Computed properties of Sc8C4Sb2AsP (Imm2)

Sc8C4Sb2AsP was derived from Sc4C2SbAs (P-6m2) by replacing 50% of the As by P in an ordered pattern.

VASP relaxed the cell in PBEsol, with PBE PAW potentials (C, P, Sc_sv, As, Sb), a 520 eV cutoff, Gaussian smearing of 0.1 eV. A copy was also relaxed with the machine-learned potential PET-OMat-S and r2SCAN (VASP).

Computing times, on virtual CPUs of a shared Intel Xeon server
Method | k-points | One run
PBEsol (VASP) | 9×9×9 | 4.5 min on 12 CPUs
OFR2 (VASP) | 9×9×9 | 4.9 min on 16 CPUs
r2SCAN (VASP) | 9×9×9 | 7.1 min on 16 CPUs
PET-OMat-S | n/a | under 1 s on 1 CPU
One run is the wall time to compute the 16-atom cell from scratch, at fixed geometry with those k-points, plus any analysis of its bands, orbitals and charges, which differs between methods.

The formation energy's elemental references include diamond-cubic C and orthorhombic P. The density of states is a broadened average over interpolated bands, and can be 20% or more from the value at the Fermi level itself.

data_Sc8C4Sb2AsP
_symmetry_space_group_name_H-M 'Imm2'
_symmetry_Int_Tables_number 44
_cell_length_a 3.377
_cell_length_b 26.975
_cell_length_c 5.815
_cell_angle_alpha 90
_cell_angle_beta 90
_cell_angle_gamma 90
loop_
_atom_site_label
_atom_site_fract_x
_atom_site_fract_y
_atom_site_fract_z
C1 0 0.3813 0.6674
C2 0 0.1183 0.6665
Sc1 0 0.072 0.0028
Sc2 0 0.4293 0.9965
Sc3 0 0.1613 0.3344
Sc4 0 0.3389 0.3321
P1 0 0 0.3335
As1 0 0.5 0.3373
Sb1 0 0.2499 0.9983

At 0 K, PET-OMat-S finds no imaginary vibration in a supercell of 32 atoms.

Property | Method and value
Formation energy (eV/atom) | PBEsol gives −0.849, PET-OMat-S gives −0.822, r2SCAN gives −0.974
Volume per atom (Å³) | PBEsol gives 16.56, PET-OMat-S gives 17.12, r2SCAN gives 17.14
Bulk modulus (GPa) | PET-OMat-S gives 101
Density of states within 0.4 eV of E_F (states/eV per atom) | PBEsol gives 0.29, r2SCAN gives 0.23

It has no band gap in PBEsol.